Tetragonal Pb2InVO6 from first principles

The starting structure is that of PbTiO3 (Pmmm), with Ti replaced by equal parts of In and V in one ordered arrangement.

Method
The geometry is from LDA (GPAW, 800 eV cutoff) under symmetry constraints. Values from the machine-learned potential PET-MAD-S 1.6 follow a separate relaxation.

Computing times, on virtual CPUs of a shared server
Method | k-points | One run
LDA (GPAW) | 7×7×4 | 6.2 min on 2 CPUs
mBJ (VASP) | 7×7×4 | not given
PET-MAD-S 1.6 | n/a | under 1 s on 1 CPU
One run is the wall time to compute the 10-atom cell from scratch, at fixed geometry with those k-points, plus any analysis of its bands, orbitals and charges, which differs between methods.

A machine-learned potential finds that this structure, once disturbed, distorts and gains at least 156 meV per atom.

Structure
The crystal is tetragonal (P4/mmm). Its primitive cell in extended XYZ format, in Å:
10
Lattice="3.976 0 0 0 3.976 0 0 0 7.8678" pbc="T T T"
O 1.988 1.988 6.104
O 1.988 0 0
O 0 1.988 0
O 1.988 1.988 1.764
O 1.988 0 3.934
O 0 1.988 3.934
V 1.988 1.988 0
In 1.988 1.988 3.934
Pb 0 0 5.869
Pb 0 0 1.999

V has 6 O at 1.76 to 1.99 Å; In has 6 O at 1.99 to 2.17 Å.

Properties
Property | LDA | PET-MAD-S 1.6
Formation energy (eV/atom) | −1.786 | n/a
Volume per atom (Å³) | 12.44 | 13.03
Bulk modulus (GPa) | n/a | 158

It has no band gap in LDA.

Stability
At 0 K, PET-MAD-S 1.6 finds it unstable, with imaginary vibration at the zone centre (down to 468i cm⁻¹).